Relaxed structures: Ta4WC2N3

One point defect at a time was put into Ta4WC2N3: N vacancy (site 1 of 3); N vacancy (site 3 of 3); C interstitial. The perfect cell has 40 atoms. Its lattice was held, and the atoms relaxed.

Ta4WC2N3 (P3m1), relaxed in PBEsol:
{"group": "P3m1", "cell": {"a": 2.939, "c": 14.304}, "sites": [["C", "1c", "2/3", "1/3", 0.3938], ["C", "1c", "2/3", "1/3", 0.8005], ["N", "1c", "2/3", "1/3", 0.0037], ["N", "1c", "2/3", "1/3", 0.2026], ["N", "1c", "2/3", "1/3", 0.5987], ["Ta", "1a", 0, 0, 0.1009], ["Ta", "1a", 0, 0, 0.4991], ["Ta", "1a", 0, 0, 0.7012], ["Ta", "1a", 0, 0, 0.8993], ["W", "1a", 0, 0, 0.3002]]}

A neutral N vacancy (site 1 of 3) in Ta4WC2N3 (P3m1), 40-atom cell, relaxed in r2SCAN:
{"group": "P3m1", "cell": {"a": 5.905, "c": 14.367}, "sites": [["C", "1b", "1/3", "2/3", 0.1992], ["C", "1b", "1/3", "2/3", 0.6063], ["C", "3d", 0.3333, 0.1667, 0.6067], ["C", "3d", 0.3347, 0.1673, 0.1996], ["N", "1b", "1/3", "2/3", 0.4013], ["N", "1b", "1/3", "2/3", 0.7976], ["N", "3d", 0.3331, 0.1666, 0.4012], ["N", "3d", 0.3332, 0.1666, 0.7977], ["N", "3d", 0.3357, 0.1678, 0.9955], ["Ta", "1a", 0, 0, 0.1002], ["Ta", "1a", 0, 0, 0.2993], ["Ta", "1a", 0, 0, 0.5009], ["Ta", "1a", 0, 0, 0.8992], ["Ta", "3d", 0.0012, 0.5006, 0.2986], ["Ta", "3d", 0.5, 0, 0.5009], ["Ta", "3d", 0.5013, 0.0027, 0.1025], ["Ta", "3d", 0.5015, 0.0029, 0.8982], ["W", "1a", 0, 0, 0.6989], ["W", "3d", 0.0007, 0.5004, 0.6994]]}

A neutral N vacancy (site 1 of 3) in Ta4WC2N3 (P3m1), 40-atom cell, relaxed in PBEsol:
{"group": "P3m1", "cell": {"a": 5.877, "c": 14.304}, "sites": [["C", "1b", "1/3", "2/3", 0.1991], ["C", "1b", "1/3", "2/3", 0.6059], ["C", "3d", 0.3335, 0.1667, 0.6063], ["C", "3d", 0.3349, 0.1675, 0.1995], ["N", "1b", "1/3", "2/3", 0.4013], ["N", "1b", "1/3", "2/3", 0.7982], ["N", "3d", 0.333, 0.1665, 0.4012], ["N", "3d", 0.3332, 0.1666, 0.7977], ["N", "3d", 0.3353, 0.1676, 0.996], ["Ta", "1a", 0, 0, 0.0998], ["Ta", "1a", 0, 0, 0.2997], ["Ta", "1a", 0, 0, 0.5009], ["Ta", "1a", 0, 0, 0.8991], ["Ta", "3d", 0.0011, 0.5005, 0.2988], ["Ta", "3d", 0.5, 0, 0.5009], ["Ta", "3d", 0.5011, 0.0022, 0.1019], ["Ta", "3d", 0.5014, 0.0027, 0.8983], ["W", "1a", 0, 0, 0.6992], ["W", "3d", 0.0006, 0.5003, 0.6996]]}

A neutral N vacancy (site 3 of 3) in Ta4WC2N3 (P3m1), 40-atom cell, relaxed in r2SCAN:
{"group": "P3m1", "cell": {"a": 5.905, "c": 14.367}, "sites": [["C", "1a", 0, 0, 0.1997], ["C", "1a", 0, 0, 0.6089], ["C", "3d", 0.0002, 0.5001, 0.1994], ["C", "3d", 0.0018, 0.5009, 0.6059], ["N", "1a", 0, 0, 0.401], ["N", "1a", 0, 0, 0.9957], ["N", "3d", 0.0004, 0.5002, 0.4014], ["N", "3d", 0.0007, 0.5004, 0.9961], ["N", "3d", 0.0012, 0.5006, 0.7973], ["Ta", "1c", "2/3", "1/3", 0.1018], ["Ta", "1c", "2/3", "1/3", 0.2984], ["Ta", "1c", "2/3", "1/3", 0.4996], ["Ta", "1c", "2/3", "1/3", 0.8986], ["Ta", "3d", 0.1659, 0.3318, 0.5013], ["Ta", "3d", 0.1664, 0.3329, 0.101], ["Ta", "3d", 0.1667, 0.3334, 0.2985], ["Ta", "3d", 0.1676, 0.3353, 0.8997], ["W", "1c", "2/3", "1/3", 0.7001], ["W", "3d", 0.168, 0.336, 0.699]]}

A neutral N vacancy (site 3 of 3) in Ta4WC2N3 (P3m1), 40-atom cell, relaxed in PBEsol:
{"group": "P3m1", "cell": {"a": 5.877, "c": 14.304}, "sites": [["C", "1a", 0, 0, 0.1997], ["C", "1a", 0, 0, 0.6082], ["C", "3d", 0.0002, 0.5001, 0.1994], ["C", "3d", 0.0018, 0.5009, 0.6055], ["N", "1a", 0, 0, 0.401], ["N", "1a", 0, 0, 0.9963], ["N", "3d", 0.0005, 0.5002, 0.4014], ["N", "3d", 0.0009, 0.5004, 0.9965], ["N", "3d", 0.0009, 0.5005, 0.7973], ["Ta", "1c", "2/3", "1/3", 0.1013], ["Ta", "1c", "2/3", "1/3", 0.2987], ["Ta", "1c", "2/3", "1/3", 0.4998], ["Ta", "1c", "2/3", "1/3", 0.8985], ["Ta", "3d", 0.1659, 0.3319, 0.5013], ["Ta", "3d", 0.1664, 0.3328, 0.1006], ["Ta", "3d", 0.1667, 0.3334, 0.2989], ["Ta", "3d", 0.1671, 0.3342, 0.8996], ["W", "1c", "2/3", "1/3", 0.7002], ["W", "3d", 0.1676, 0.3352, 0.6992]]}

A neutral C interstitial in Ta4WC2N3 (P3m1), 40-atom cell, relaxed in r2SCAN:
{"group": "P3m1", "cell": {"a": 5.905, "c": 14.367}, "sites": [["C", "1a", 0, 0, 0.6042], ["C", "1c", "2/3", "1/3", 0.1978], ["C", "1c", "2/3", "1/3", 0.6029], ["C", "3d", 0.1651, 0.3302, 0.6032], ["C", "3d", 0.1667, 0.3333, 0.1978], ["N", "1c", "2/3", "1/3", 0.4001], ["N", "1c", "2/3", "1/3", 0.8003], ["N", "1c", "2/3", "1/3", 0.995], ["N", "3d", 0.1662, 0.3323, 0.401], ["N", "3d", 0.1667, 0.3334, 0.9946], ["N", "3d", 0.1671, 0.3341, 0.7986], ["Ta", "1b", "1/3", "2/3", 0.0996], ["Ta", "1b", "1/3", "2/3", 0.2961], ["Ta", "1b", "1/3", "2/3", 0.4983], ["Ta", "1b", "1/3", "2/3", 0.8985], ["Ta", "3d", 0.3329, 0.1664, 0.2959], ["Ta", "3d", 0.3333, 0.1666, 0.8986], ["Ta", "3d", 0.3334, 0.1667, 0.0996], ["Ta", "3d", 0.3426, 0.1713, 0.4975], ["W", "1b", "1/3", "2/3", 0.7003], ["W", "3d", 0.3507, 0.1754, 0.7001]]}

A neutral C interstitial in Ta4WC2N3 (P3m1), 40-atom cell, relaxed in PBEsol:
{"group": "P3m1", "cell": {"a": 5.877, "c": 14.304}, "sites": [["C", "1a", 0, 0, 0.6042], ["C", "1c", "2/3", "1/3", 0.1978], ["C", "1c", "2/3", "1/3", 0.6028], ["C", "3d", 0.1666, 0.3333, 0.1978], ["C", "3d", 0.1669, 0.3337, 0.6032], ["N", "1c", "2/3", "1/3", 0.3997], ["N", "1c", "2/3", "1/3", 0.8005], ["N", "1c", "2/3", "1/3", 0.9954], ["N", "3d", 0.1662, 0.3325, 0.4002], ["N", "3d", 0.1667, 0.3334, 0.9951], ["N", "3d", 0.167, 0.3341, 0.799], ["Ta", "1b", "1/3", "2/3", 0.0993], ["Ta", "1b", "1/3", "2/3", 0.2965], ["Ta", "1b", "1/3", "2/3", 0.4983], ["Ta", "1b", "1/3", "2/3", 0.8984], ["Ta", "3d", 0.333, 0.1665, 0.2963], ["Ta", "3d", 0.3334, 0.1667, 0.8984], ["Ta", "3d", 0.3334, 0.1667, 0.0992], ["Ta", "3d", 0.3412, 0.1706, 0.4976], ["W", "1b", "1/3", "2/3", 0.7002], ["W", "3d", 0.3486, 0.1743, 0.7001]]}
